Relaxed structures: Ga3AlAsSb3

In Ga3AlAsSb3, every Sb atom was replaced by P or Bi. Each began in the structure of Ga3AlAsSb3, and the atoms and the lattice relaxed within its symmetry.

Ga3AlAsSb3 (Pmm2), relaxed in PBEsol (our DFT code):
{"group": "Pmm2", "cell": {"a": 4.247, "b": 8.499, "c": 5.998}, "sites": [["Al", "1c", 0.5, 0, 0.5284], ["As", "1a", 0, 0, 0.7513], ["Ga", "1d", 0.5, 0.5, 0.49], ["Ga", "2g", 0, 0.2377, 0.9912], ["Sb", "1b", 0, 0.5, 0.7485], ["Sb", "2h", 0.5, 0.2424, 0.2498]]}

Ga3AlAsSb3 (Pmm2), relaxed in vdW-DF3-opt2 (Quantum ESPRESSO):
{"group": "Pmm2", "cell": {"a": 4.272, "b": 8.561, "c": 6.039}, "sites": [["Al", "1c", 0.5, 0, 0.5274], ["As", "1a", 0, 0, 0.7502], ["Ga", "1d", 0.5, 0.5, 0.4901], ["Ga", "2g", 0, 0.2378, 0.9913], ["Sb", "1b", 0, 0.5, 0.7489], ["Sb", "2h", 0.5, 0.2422, 0.2504]]}

Ga3AlAsSb3 (Pmm2), relaxed in TPSS (VASP):
{"group": "Pmm2", "cell": {"a": 4.283, "b": 8.578, "c": 6.055}, "sites": [["Al", "1c", 0.5, 0, 0.5279], ["As", "1a", 0, 0, 0.7504], ["Ga", "1d", 0.5, 0.5, 0.4901], ["Ga", "2g", 0, 0.2379, 0.9914], ["Sb", "1b", 0, 0.5, 0.7484], ["Sb", "2h", 0.5, 0.2423, 0.2501]]}

Ga3AlAsP3 (Pmm2), relaxed in r2SCAN (our DFT code):
{"group": "Pmm2", "cell": {"a": 3.896, "b": 7.795, "c": 5.508}, "sites": [["Al", "1c", 0.5, 0, 0.488], ["As", "1a", 0, 0, 0.7505], ["Ga", "1d", 0.5, 0.5, 0.5035], ["Ga", "2g", 0, 0.257, 0.0041], ["P", "1b", 0, 0.5, 0.7495], ["P", "2h", 0.5, 0.2539, 0.2501]]}

Ga3AlAsP3 (Pmm2), relaxed in PBEsol (our DFT code):
{"group": "Pmm2", "cell": {"a": 3.888, "b": 7.782, "c": 5.497}, "sites": [["Al", "1c", 0.5, 0, 0.4872], ["As", "1a", 0, 0, 0.7513], ["Ga", "1d", 0.5, 0.5, 0.5039], ["Ga", "2g", 0, 0.2574, 0.0043], ["P", "1b", 0, 0.5, 0.7492], ["P", "2h", 0.5, 0.2545, 0.2499]]}

Ga3AlAsP3 (Pmm2), relaxed in vdW-DF3-opt2 (Quantum ESPRESSO):
{"group": "Pmm2", "cell": {"a": 3.91, "b": 7.823, "c": 5.526}, "sites": [["Al", "1c", 0.5, 0, 0.487], ["As", "1a", 0, 0, 0.75], ["Ga", "1d", 0.5, 0.5, 0.5038], ["Ga", "2g", 0, 0.2575, 0.0044], ["P", "1b", 0, 0.5, 0.7494], ["P", "2h", 0.5, 0.2539, 0.2504]]}

Ga3AlAsBi3 (Pmm2), relaxed in r2SCAN (our DFT code):
{"group": "Pmm2", "cell": {"a": 4.357, "b": 8.76, "c": 6.181}, "sites": [["Al", "1c", 0.5, 0, 0.5379], ["As", "1a", 0, 0, 0.7503], ["Bi", "1b", 0, 0.5, 0.7499], ["Bi", "2h", 0.5, 0.2389, 0.251], ["Ga", "1d", 0.5, 0.5, 0.4858], ["Ga", "2g", 0, 0.2312, 0.9871]]}

Ga3AlAsBi3 (Pmm2), relaxed in PBEsol (our DFT code):
{"group": "Pmm2", "cell": {"a": 4.342, "b": 8.734, "c": 6.168}, "sites": [["Al", "1c", 0.5, 0, 0.5386], ["As", "1a", 0, 0, 0.7504], ["Bi", "1b", 0, 0.5, 0.7503], ["Bi", "2h", 0.5, 0.2386, 0.251], ["Ga", "1d", 0.5, 0.5, 0.4852], ["Ga", "2g", 0, 0.2313, 0.9867]]}

Ga3AlAsBi3 (Pmm2), relaxed in vdW-DF3-opt2 (Quantum ESPRESSO):
{"group": "Pmm2", "cell": {"a": 4.369, "b": 8.805, "c": 6.219}, "sites": [["Al", "1c", 0.5, 0, 0.5377], ["As", "1a", 0, 0, 0.7493], ["Bi", "1b", 0, 0.5, 0.7509], ["Bi", "2h", 0.5, 0.2384, 0.2516], ["Ga", "1d", 0.5, 0.5, 0.485], ["Ga", "2g", 0, 0.2313, 0.9869]]}

Ga3AlAsBi3 (Pmm2), relaxed in TPSS (VASP):
{"group": "Pmm2", "cell": {"a": 4.383, "b": 8.827, "c": 6.243}, "sites": [["Al", "1c", 0.5, 0, 0.538], ["As", "1a", 0, 0, 0.7489], ["Bi", "1b", 0, 0.5, 0.7509], ["Bi", "2h", 0.5, 0.2387, 0.2512], ["Ga", "1d", 0.5, 0.5, 0.4858], ["Ga", "2g", 0, 0.2304, 0.987]]}

Ga3AlAsBi3 (Pmm2), held on the lattice of Ga3AlAsSb3, relaxed in r2SCAN (our DFT code):
{"group": "Pmm2", "cell": {"a": 4.262, "b": 8.532, "c": 6.006}, "sites": [["Al", "1c", 0.5, 0, 0.5403], ["As", "1a", 0, 0, 0.7491], ["Bi", "1b", 0, 0.5, 0.7501], ["Bi", "2h", 0.5, 0.2379, 0.2507], ["Ga", "1d", 0.5, 0.5, 0.485], ["Ga", "2g", 0, 0.2316, 0.987]]}

Ga3AlAsBi3 (Pmm2), held on the lattice of Ga3AlAsSb3, relaxed in PBEsol (our DFT code):
{"group": "Pmm2", "cell": {"a": 4.251, "b": 8.51, "c": 5.983}, "sites": [["Al", "1c", 0.5, 0, 0.5414], ["As", "1a", 0, 0, 0.7492], ["Bi", "1b", 0, 0.5, 0.7504], ["Bi", "2h", 0.5, 0.2375, 0.2509], ["Ga", "1d", 0.5, 0.5, 0.4841], ["Ga", "2g", 0, 0.2317, 0.9866]]}

Ga3AlAsBi3 (Pmm2), held on the lattice of Ga3AlAsSb3, relaxed in vdW-DF3-opt2 (Quantum ESPRESSO):
{"group": "Pmm2", "cell": {"a": 4.275, "b": 8.577, "c": 6.027}, "sites": [["Al", "1c", 0.5, 0, 0.5402], ["As", "1a", 0, 0, 0.7484], ["Bi", "1b", 0, 0.5, 0.7508], ["Bi", "2h", 0.5, 0.2375, 0.2514], ["Ga", "1d", 0.5, 0.5, 0.484], ["Ga", "2g", 0, 0.2319, 0.9869]]}
